Relaxed structures: Hf4AlC3

Biaxial strain was applied to Hf4AlC3 in the (11-20) plane. Positive strain is tensile. Indices refer to the conventional cell of the ordered crystal (P63/mmc). The atoms and the rest of the lattice relaxed, so that the only stress is the imposed one.

Hf4AlC3 (P63/mmc), -1% biaxial strain in the (11-20) plane, relaxed in r2SCAN (VASP):
{"group": "Cmcm", "cell": {"a": 3.297, "b": 5.627, "c": 24.646}, "sites": [["Al", "4c", 0, 0.3365, 0.75], ["C", "4a", 0, 0, 0], ["C", "8f", 0, 0.3331, 0.1099], ["Hf", "8f", 0, 0.0009, 0.657], ["Hf", "8f", 0, 0.3338, 0.5522]]}

Hf4AlC3 (P63/mmc), -1% biaxial strain in the (11-20) plane, relaxed in PBEsol (GPAW):
{"group": "Cmcm", "cell": {"a": 3.288, "b": 5.611, "c": 24.571}, "sites": [["Al", "4c", 0, 0.3373, 0.75], ["C", "4a", 0, 0, 0], ["C", "8f", 0, 0.3328, 0.1097], ["Hf", "8f", 0, 0.0015, 0.6569], ["Hf", "8f", 0, 0.334, 0.5522]]}

Hf4AlC3 (P63/mmc), -0.5% biaxial strain in the (11-20) plane, relaxed in r2SCAN (VASP):
{"group": "Cmcm", "cell": {"a": 3.289, "b": 5.655, "c": 24.77}, "sites": [["Al", "4c", 0, 0.3348, 0.75], ["C", "4a", 0, 0, 0], ["C", "8f", 0, 0.3333, 0.1097], ["Hf", "8f", 0, 0.0004, 0.6567], ["Hf", "8f", 0, 0.3335, 0.5521]]}

Hf4AlC3 (P63/mmc), -0.5% biaxial strain in the (11-20) plane, relaxed in PBEsol (GPAW):
{"group": "Cmcm", "cell": {"a": 3.28, "b": 5.639, "c": 24.695}, "sites": [["Al", "4c", 0, 0.3352, 0.75], ["C", "4a", 0, 0, 0], ["C", "8f", 0, 0.3331, 0.1095], ["Hf", "8f", 0, 0.0007, 0.6565], ["Hf", "8f", 0, 0.3336, 0.552]]}

Hf4AlC3 (P63/mmc), +0.5% biaxial strain in the (11-20) plane, relaxed in r2SCAN (VASP):
{"group": "Cmcm", "cell": {"a": 3.274, "b": 5.712, "c": 25.019}, "sites": [["Al", "4c", 0, 0.3321, 0.25], ["C", "4a", 0, 0, 0], ["C", "8f", 0, 0.3333, 0.6094], ["Hf", "8f", 0, 0.0003, 0.6559], ["Hf", "8f", 0, 0.3332, 0.0518]]}

Hf4AlC3 (P63/mmc), +0.5% biaxial strain in the (11-20) plane, relaxed in PBEsol (GPAW):
{"group": "Cmcm", "cell": {"a": 3.265, "b": 5.696, "c": 24.944}, "sites": [["Al", "4c", 0, 0.3317, 0.25], ["C", "4a", 0, 0, 0], ["C", "8f", 0, 0.3335, 0.6091], ["Hf", "8f", 0, 0.0006, 0.6557], ["Hf", "8f", 0, 0.3331, 0.0517]]}

Hf4AlC3 (P63/mmc), +1% biaxial strain in the (11-20) plane, relaxed in r2SCAN (VASP):
{"group": "Cmcm", "cell": {"a": 3.268, "b": 5.741, "c": 25.143}, "sites": [["Al", "4c", 0, 0.3311, 0.25], ["C", "4a", 0, 0, 0], ["C", "8f", 0, 0.3332, 0.6092], ["Hf", "8f", 0, 0.0004, 0.6555], ["Hf", "8f", 0, 0.333, 0.0516]]}

Hf4AlC3 (P63/mmc), +1% biaxial strain in the (11-20) plane, relaxed in PBEsol (GPAW):
{"group": "Cmcm", "cell": {"a": 3.258, "b": 5.724, "c": 25.068}, "sites": [["Al", "4c", 0, 0.3303, 0.25], ["C", "4a", 0, 0, 0], ["C", "8f", 0, 0.3336, 0.6089], ["Hf", "8f", 0, 0.0011, 0.6553], ["Hf", "8f", 0, 0.3328, 0.0516]]}

Hf4AlC3 (P63/mmc), +1% biaxial strain in the (11-20) plane, other dimensions held, relaxed in r2SCAN (VASP):
{"group": "Cmcm", "cell": {"a": 3.281, "b": 5.741, "c": 25.143}, "sites": [["Al", "4c", 0, 0.3318, 0.25], ["C", "4a", 0, 0, 0], ["C", "8f", 0, 0.3332, 0.6092], ["Hf", "8f", 0, 0.0003, 0.6554], ["Hf", "8f", 0, 0.3331, 0.0516]]}

Hf4AlC3 (P63/mmc), +1% biaxial strain in the (11-20) plane, other dimensions held, relaxed in PBEsol (GPAW):
{"group": "Cmcm", "cell": {"a": 3.272, "b": 5.724, "c": 25.068}, "sites": [["Al", "4c", 0, 0.3313, 0.25], ["C", "4a", 0, 0, 0], ["C", "8f", 0, 0.3335, 0.6089], ["Hf", "8f", 0, 0.0007, 0.6552], ["Hf", "8f", 0, 0.333, 0.0516]]}
